Trigonal Sn3TiS4Se4 from first principles

This crystal was derived from Sn3GeS4Se4 (P-3m1; itself made from SnSe2 by substitution) by replacing Ge by Ti.

Method
r2SCAN+D3(BJ): meta-GGA DFT (VASP), gave the structure
GLLB-SC: DFT with a model potential (GPAW), at the r2SCAN+D3(BJ) geometry
rev-vdW-DF2: plane-wave DFT (VASP), relaxed for itself

Computing times, on virtual CPUs of a shared Intel Xeon server
Method | k-points | One run
r2SCAN+D3(BJ) (VASP) | 8×8×1 | not given
r2SCAN+D3(BJ) (GPAW) | 8×8×1 | 8.3 min on 8 CPUs
rev-vdW-DF2 (VASP) | 8×8×1 | not given
GLLB-SC (GPAW) | 8×8×1 | 2.6 min on 2 CPUs
One run is the wall time to compute the 12-atom cell from scratch, at fixed geometry with those k-points, plus any analysis of its bands, orbitals and charges, which differs between methods.

The formation energy's elemental references include the S8 molecule.

Structure
data_Sn3TiS4Se4
_symmetry_space_group_name_H-M 'P-3m1'
_symmetry_Int_Tables_number 164
_cell_length_a 3.691
_cell_length_b 3.691
_cell_length_c 24.095
_cell_angle_alpha 90
_cell_angle_beta 90
_cell_angle_gamma 120
loop_
_atom_site_label
_atom_site_fract_x
_atom_site_fract_y
_atom_site_fract_z
S1 0.6667 0.3333 0.0533
S2 0.3333 0.6667 0.1744
Ti1 0 0 0
Se1 0.3333 0.6667 0.4329
Se2 0.6667 0.3333 0.3018
Sn1 0 0 0.2348
Sn2 0 0 0.5

Properties
Property | r2SCAN+D3(BJ) | GLLB-SC | rev-vdW-DF2
Band gap (eV) | 0.50 | 0.87 | 0.20
Formation energy (eV/atom) | −0.711 | n/a | −0.612
Volume per atom (Å³) | 23.69 | n/a | 23.69
Harmonic-mean electron mass (m_e) | 0.546 | n/a | n/a

In r2SCAN+D3(BJ) the valence edge is mainly Se p; the conduction edge is mainly Ti d. Local-orbital vdW-DF in the program SIESTA disagrees on the volume per atom, giving 26.78 Å³. The machine-learned potential PET-OMAD-S+D3(BJ) disagrees on the volume per atom, giving 21.49 Å³.

Stability
At 0 K, the machine-learned potential PET-OMAD-S+D3(BJ) finds it unstable, with imaginary vibration in a supercell of 48 atoms (down to 50i cm⁻¹).